Relaxed structures: Sr2HfTiO6

Biaxial strain was applied to Sr2HfTiO6 in the (001) plane. Positive strain is tensile. The atoms and the rest of the lattice relaxed, so that the only stress is the imposed one.

Sr2HfTiO6 (I4/m), -0.5% biaxial strain in the (001) plane, relaxed in PBEsol (GPAW):
{"group": "I4/m", "cell": {"a": 5.583, "c": 8.091}, "sites": [["Hf", "2b", 0, 0, 0.5], ["O", "4e", 0, 0, 0.2439], ["O", "8h", 0.1965, 0.2894, 0], ["Sr", "4d", 0, 0.5, 0.25], ["Ti", "2a", 0, 0, 0]]}

Sr2HfTiO6 (I4/m), -1% biaxial strain in the (001) plane, relaxed in PBEsol (GPAW):
{"group": "I4/m", "cell": {"a": 5.555, "c": 8.118}, "sites": [["Hf", "2b", 0, 0, 0.5], ["O", "4e", 0, 0, 0.2442], ["O", "8h", 0.1942, 0.2912, 0], ["Sr", "4d", 0, 0.5, 0.25], ["Ti", "2a", 0, 0, 0]]}

Sr2HfTiO6 (I4/m), -1.5% biaxial strain in the (001) plane, relaxed in PBEsol (GPAW):
{"group": "I4/m", "cell": {"a": 5.527, "c": 8.145}, "sites": [["Hf", "2b", 0, 0, 0.5], ["O", "4e", 0, 0, 0.2445], ["O", "8h", 0.192, 0.2932, 0], ["Sr", "4d", 0, 0.5, 0.25], ["Ti", "2a", 0, 0, 0]]}

Sr2HfTiO6 (I4/m), -1.5% biaxial strain in the (001) plane, other dimensions held, relaxed in PBEsol (GPAW):
{"group": "I4/m", "cell": {"a": 5.527, "c": 8.066}, "sites": [["Hf", "2b", 0, 0, 0.5], ["O", "4e", 0, 0, 0.244], ["O", "8h", 0.1928, 0.2926, 0], ["Sr", "4d", 0, 0.5, 0.25], ["Ti", "2a", 0, 0, 0]]}
